Relaxed structures: Ru6Ir

Biaxial strain was applied to Ru6Ir in the (10-10) plane. Positive strain is tensile. The atoms and the rest of the lattice relaxed, so that the only stress is the imposed one.

Ru6Ir (P-3m1), -0.8% biaxial strain in the (10-10) plane, relaxed in r2SCAN (VASP):
{"group": "C2/m", "cell": {"a": 4.721, "b": 2.689, "c": 29.801, "beta": 90.0}, "sites": [["Ir", "4i", 0.1663, 0.5, 0.3922], ["Ru", "4i", 0.1656, 0.5, 0.1065], ["Ru", "4i", 0.1658, 0.5, 0.2487], ["Ru", "4i", 0.1659, 0.5, 0.681], ["Ru", "4i", 0.1659, 0.5, 0.9645], ["Ru", "4i", 0.166, 0.5, 0.5348], ["Ru", "4i", 0.166, 0.5, 0.8223]]}

Ru6Ir (P-3m1), -0.8% biaxial strain in the (10-10) plane, relaxed in PBEsol (VASP):
{"group": "C2/m", "cell": {"a": 4.693, "b": 2.673, "c": 29.649, "beta": 90.0}, "sites": [["Ir", "4i", 0.1662, 0.5, 0.3922], ["Ru", "4i", 0.1657, 0.5, 0.1065], ["Ru", "4i", 0.1659, 0.5, 0.2487], ["Ru", "4i", 0.166, 0.5, 0.6809], ["Ru", "4i", 0.166, 0.5, 0.9645], ["Ru", "4i", 0.166, 0.5, 0.5349], ["Ru", "4i", 0.166, 0.5, 0.8223]]}

Ru6Ir (P-3m1), +0.8% biaxial strain in the (10-10) plane, relaxed in r2SCAN (VASP):
{"group": "C2/m", "cell": {"a": 4.67, "b": 2.732, "c": 30.282, "beta": 90.0}, "sites": [["Ir", "4i", 0.1669, 0.5, 0.6077], ["Ru", "4i", 0.1672, 0.5, 0.1778], ["Ru", "4i", 0.1673, 0.5, 0.0355], ["Ru", "4i", 0.1674, 0.5, 0.4652], ["Ru", "4i", 0.1674, 0.5, 0.319], ["Ru", "4i", 0.1674, 0.5, 0.7513], ["Ru", "4i", 0.1677, 0.5, 0.8935]]}

Ru6Ir (P-3m1), +0.8% biaxial strain in the (10-10) plane, relaxed in PBEsol (VASP):
{"group": "C2/m", "cell": {"a": 4.643, "b": 2.716, "c": 30.127, "beta": 90.0}, "sites": [["Ir", "4i", 0.167, 0.5, 0.6077], ["Ru", "4i", 0.1672, 0.5, 0.1778], ["Ru", "4i", 0.1673, 0.5, 0.4652], ["Ru", "4i", 0.1673, 0.5, 0.0355], ["Ru", "4i", 0.1674, 0.5, 0.3191], ["Ru", "4i", 0.1674, 0.5, 0.7512], ["Ru", "4i", 0.1676, 0.5, 0.8935]]}

Ru6Ir (P-3m1), +1.6% biaxial strain in the (10-10) plane, relaxed in r2SCAN (VASP):
{"group": "C2/m", "cell": {"a": 4.647, "b": 2.754, "c": 30.522, "beta": 90.01}, "sites": [["Ir", "4i", 0.1669, 0.5, 0.6077], ["Ru", "4i", 0.1678, 0.5, 0.1778], ["Ru", "4i", 0.1679, 0.5, 0.0355], ["Ru", "4i", 0.168, 0.5, 0.4653], ["Ru", "4i", 0.168, 0.5, 0.7512], ["Ru", "4i", 0.1682, 0.5, 0.3189], ["Ru", "4i", 0.1684, 0.5, 0.8935]]}

Ru6Ir (P-3m1), +1.6% biaxial strain in the (10-10) plane, relaxed in PBEsol (VASP):
{"group": "C2/m", "cell": {"a": 4.62, "b": 2.738, "c": 30.367, "beta": 90.0}, "sites": [["Ir", "4i", 0.1672, 0.5, 0.6077], ["Ru", "4i", 0.1677, 0.5, 0.1778], ["Ru", "4i", 0.1678, 0.5, 0.0355], ["Ru", "4i", 0.1679, 0.5, 0.4652], ["Ru", "4i", 0.1679, 0.5, 0.7512], ["Ru", "4i", 0.168, 0.5, 0.319], ["Ru", "4i", 0.1683, 0.5, 0.8935]]}

Ru6Ir (P-3m1), +1.6% biaxial strain in the (10-10) plane, other dimensions held, relaxed in r2SCAN (VASP):
{"group": "C2/m", "cell": {"a": 4.695, "b": 2.754, "c": 30.522, "beta": 90.0}, "sites": [["Ir", "4i", 0.1669, 0.5, 0.6077], ["Ru", "4i", 0.1673, 0.5, 0.1778], ["Ru", "4i", 0.1674, 0.5, 0.0355], ["Ru", "4i", 0.1674, 0.5, 0.4653], ["Ru", "4i", 0.1675, 0.5, 0.3189], ["Ru", "4i", 0.1675, 0.5, 0.7512], ["Ru", "4i", 0.1678, 0.5, 0.8935]]}

Ru6Ir (P-3m1), +1.6% biaxial strain in the (10-10) plane, other dimensions held, relaxed in PBEsol (VASP):
{"group": "C2/m", "cell": {"a": 4.667, "b": 2.738, "c": 30.367, "beta": 90.0}, "sites": [["Ir", "4i", 0.167, 0.5, 0.6077], ["Ru", "4i", 0.1673, 0.5, 0.1778], ["Ru", "4i", 0.1674, 0.5, 0.4652], ["Ru", "4i", 0.1674, 0.5, 0.0355], ["Ru", "4i", 0.1674, 0.5, 0.319], ["Ru", "4i", 0.1675, 0.5, 0.7512], ["Ru", "4i", 0.1677, 0.5, 0.8935]]}
